Relaxed structures: Zr4Ti3N7

One point defect at a time was put into Zr4Ti3N7: N vacancy (next to 6 Zr); Zr vacancy (site 1 of 2); Ti-on-Zr antisite (site 1 of 2). The perfect cell has 28 atoms. Its lattice was held, and the atoms relaxed.

A neutral N vacancy (next to 6 Zr) in Zr4Ti3N7 (P-1), 28-atom cell, relaxed in r2SCAN:
{"group": "P-1", "cell": {"a": 6.277, "b": 7.057, "c": 8.311, "alpha": 104.83, "beta": 112.14, "gamma": 102.86}, "sites": [["N", "1b", 0, 0, 0.5], ["N", "2i", 0.0642, 0.5664, 0.3459], ["N", "2i", 0.1361, 0.1443, 0.201], ["N", "2i", 0.2055, 0.7041, 0.0588], ["N", "2i", 0.295, 0.2946, 0.942], ["N", "2i", 0.3635, 0.8573, 0.7993], ["N", "2i", 0.4356, 0.433, 0.6545], ["Ti", "2i", 0.1727, 0.4201, 0.1404], ["Ti", "2i", 0.2462, 0.9965, 0.998], ["Ti", "2i", 0.3206, 0.5789, 0.8584], ["Zr", "2i", 0.0342, 0.2855, 0.4256], ["Zr", "2i", 0.0942, 0.8513, 0.2713], ["Zr", "2i", 0.398, 0.1502, 0.7288], ["Zr", "2i", 0.4653, 0.7088, 0.5773]]}

A neutral N vacancy (next to 6 Zr) in Zr4Ti3N7 (P-1), 28-atom cell, relaxed in PBEsol:
{"group": "P-1", "cell": {"a": 6.228, "b": 7.006, "c": 8.254, "alpha": 104.83, "beta": 112.12, "gamma": 102.85}, "sites": [["N", "1b", 0, 0, 0.5], ["N", "2i", 0.0648, 0.5668, 0.3457], ["N", "2i", 0.1365, 0.1444, 0.2009], ["N", "2i", 0.2056, 0.7043, 0.0587], ["N", "2i", 0.2951, 0.2946, 0.9422], ["N", "2i", 0.3641, 0.8573, 0.7995], ["N", "2i", 0.436, 0.4328, 0.6545], ["Ti", "2i", 0.1735, 0.4219, 0.1408], ["Ti", "2i", 0.2466, 0.9965, 0.9984], ["Ti", "2i", 0.3205, 0.5777, 0.8582], ["Zr", "2i", 0.0341, 0.2853, 0.4257], ["Zr", "2i", 0.0934, 0.8512, 0.2707], ["Zr", "2i", 0.3973, 0.1502, 0.7291], ["Zr", "2i", 0.4651, 0.7082, 0.5774]]}

A neutral Zr vacancy (site 1 of 2) in Zr4Ti3N7 (P-1), 28-atom cell, relaxed in r2SCAN:
27
Lattice="0.0006 -6.2772 -0.0026 6.8802 -1.5699 -0.0006 -2.8966 -3.1354 7.1311" pbc="T T T"
N 4.648 -6.298 0.402
N 4.642 -3.118 0.411
Ti 2.469 -3.137 0.865
Ti 2.494 -6.295 1.103
N 0.391 -6.274 1.442
N 0.396 -3.143 1.454
Zr 5.02 -4.708 1.87
Zr 5.076 -7.847 1.975
N 2.901 -7.845 2.512
N 2.905 -4.709 2.512
Zr 0.715 -7.815 3.079
Zr 0.729 -4.743 3.08
N 5.426 -6.206 3.468
N 5.416 -3.204 3.484
Zr 3.298 -3.112 4.143
Zr 3.363 -6.314 4.193
N 1.175 -6.271 4.628
N 1.111 -3.138 4.649
Zr -1.05 -3.123 5.147
N 3.53 -7.851 5.729
N 3.619 -4.701 5.699
Ti 1.295 -7.792 6.132
Ti 1.306 -4.746 6.178
N -0.716 -7.872 6.724
N -0.702 -4.676 6.715
Ti -2.755 -7.797 7.067
Ti -2.733 -4.741 7.094

A neutral Zr vacancy (site 1 of 2) in Zr4Ti3N7 (P-1), 28-atom cell, relaxed in PBEsol:
27
Lattice="0.0005 -6.228 -0.0026 6.8305 -1.5576 -0.0008 -2.8758 -3.1108 7.0838" pbc="T T T"
N 4.617 -6.245 0.393
N 4.617 -3.096 0.4
Ti 2.459 -3.108 0.882
Ti 2.483 -6.243 1.087
N 0.396 -6.224 1.427
N 0.398 -3.118 1.438
Zr 4.996 -4.669 1.864
Zr 5.041 -7.784 1.963
N 2.879 -7.787 2.485
N 2.885 -4.672 2.488
Zr 0.712 -7.756 3.057
Zr 0.721 -4.7 3.06
N 5.39 -6.165 3.457
N 5.379 -3.171 3.471
Zr 3.329 -6.262 4.146
Zr 3.273 -3.089 4.109
N 1.151 -6.222 4.607
N 1.101 -3.112 4.628
Zr -1.051 -3.104 5.113
N 3.507 -7.788 5.693
N 3.579 -4.666 5.67
Ti 1.29 -7.736 6.09
Ti 1.315 -4.708 6.124
N -0.714 -7.802 6.676
N -0.7 -4.647 6.67
Ti -2.744 -7.742 7.029
Ti -2.736 -4.704 7.046

A neutral Ti-on-Zr antisite (site 1 of 2) in Zr4Ti3N7 (P-1), 28-atom cell, relaxed in r2SCAN:
28
Lattice="0.0006 -6.2772 -0.0026 6.8802 -1.5699 -0.0006 -2.8966 -3.1354 7.1311" pbc="T T T"
N 4.687 -6.273 0.416
N 4.683 -3.141 0.424
Ti 2.489 -3.136 0.939
Ti 2.503 -6.275 0.997
N 0.394 -6.277 1.431
N 0.402 -3.138 1.444
Zr 5.06 -7.845 1.969
Zr 5.055 -4.707 1.952
N 2.898 -7.844 2.469
N 2.899 -4.709 2.48
Zr 0.742 -7.835 3.035
Zr 0.737 -4.718 3.036
N -1.44 -7.818 3.594
N -1.45 -4.734 3.597
Zr 3.249 -6.29 4.132
Zr 3.254 -3.125 4.123
N 1.044 -6.274 4.668
N 1.086 -3.139 4.659
Ti -1.046 -6.278 5.163
Zr -1.077 -3.14 5.167
N 3.638 -7.846 5.687
N 3.584 -4.706 5.698
Ti 1.399 -7.823 6.15
Ti 1.444 -4.726 6.147
N -0.71 -7.806 6.664
N -0.709 -4.745 6.664
Ti -2.838 -7.818 7.105
Ti -2.855 -4.728 7.111

A neutral Ti-on-Zr antisite (site 1 of 2) in Zr4Ti3N7 (P-1), 28-atom cell, relaxed in PBEsol:
28
Lattice="0.0005 -6.228 -0.0026 6.8305 -1.5576 -0.0008 -2.8758 -3.1108 7.0838" pbc="T T T"
N 4.654 -6.223 0.409
N 4.652 -3.118 0.415
Ti 2.481 -3.113 0.943
Ti 2.493 -6.226 0.986
N 0.4 -6.228 1.416
N 0.404 -3.113 1.427
Zr 5.025 -4.671 1.949
Zr 5.028 -7.783 1.957
N 2.876 -7.782 2.446
N 2.876 -4.672 2.455
Zr 0.733 -7.775 3.017
Zr 0.73 -4.678 3.018
N -1.429 -7.751 3.576
N -1.44 -4.702 3.579
Zr 3.223 -6.238 4.098
Zr 3.231 -3.102 4.089
N 1.031 -6.225 4.643
N 1.079 -3.114 4.634
Ti -1.047 -6.227 5.126
Zr -1.074 -3.114 5.131
N 3.609 -7.784 5.652
N 3.552 -4.669 5.666
Ti 1.402 -7.765 6.105
Ti 1.429 -4.685 6.102
N -0.705 -7.741 6.621
N -0.706 -4.711 6.623
Ti -2.832 -7.76 7.062
Ti -2.84 -4.689 7.067
